Relaxed structures: Li7NbO6

Biaxial strain was applied to Li7NbO6 in the (0001) plane. Positive strain is tensile. Indices refer to the conventional cell of the ordered crystal (R3). The atoms and the rest of the lattice relaxed, so that the only stress is the imposed one.

Li7NbO6 (R3), -2% biaxial strain in the (0001) plane, relaxed in PBEsol:
{"group": "R3", "cell": {"a": 5.41, "c": 14.748}, "sites": [["Li", "3a", 0, 0, 0.656], ["Li", "9b", 0.0082, 0.3864, 0.1153], ["Li", "9b", 0.0147, 0.7255, 0.217], ["Nb", "3a", 0, 0, 0.0003], ["O", "9b", 0.0463, 0.6785, 0.7475], ["O", "9b", 0.052, 0.3516, 0.5851]]}

Li7NbO6 (R3), -1% biaxial strain in the (0001) plane, relaxed in PBEsol:
{"group": "R3", "cell": {"a": 5.465, "c": 14.641}, "sites": [["Li", "3a", 0, 0, 0.3453], ["Li", "9b", 0.0542, 0.3409, 0.2184], ["Li", "9b", 0.0601, 0.6814, 0.4492], ["Nb", "3a", 0, 0, 0.9995], ["O", "9b", 0.0112, 0.7143, 0.919], ["O", "9b", 0.0192, 0.3869, 0.7482]]}

Li7NbO6 (R3), +1% biaxial strain in the (0001) plane, relaxed in PBEsol:
{"group": "R3", "cell": {"a": 5.576, "c": 14.432}, "sites": [["Li", "3a", 0, 0, 0.3483], ["Li", "9b", 0.0565, 0.3398, 0.2192], ["Li", "9b", 0.0621, 0.6812, 0.4482], ["Nb", "3a", 0, 0, 0.9989], ["O", "9b", 0.0093, 0.7165, 0.9185], ["O", "9b", 0.0209, 0.39, 0.748]]}

Li7NbO6 (R3), +2% biaxial strain in the (0001) plane, relaxed in PBEsol:
{"group": "R3", "cell": {"a": 5.631, "c": 14.331}, "sites": [["Li", "3a", 0, 0, 0.6499], ["Li", "9b", 0.0059, 0.3909, 0.1137], ["Li", "9b", 0.0141, 0.7296, 0.219], ["Nb", "3a", 0, 0, 0.0014], ["O", "9b", 0.0508, 0.6749, 0.7484], ["O", "9b", 0.0582, 0.355, 0.5855]]}

Li7NbO6 (R3), +2% biaxial strain in the (0001) plane, other dimensions held, relaxed in PBEsol:
{"group": "R3", "cell": {"a": 5.631, "c": 14.535}, "sites": [["Li", "3a", 0, 0, 0.6498], ["Li", "9b", 0.0051, 0.39, 0.1139], ["Li", "9b", 0.0133, 0.7281, 0.2187], ["Nb", "3a", 0, 0, 0.0016], ["O", "9b", 0.0517, 0.6754, 0.7482], ["O", "9b", 0.059, 0.3558, 0.5858]]}
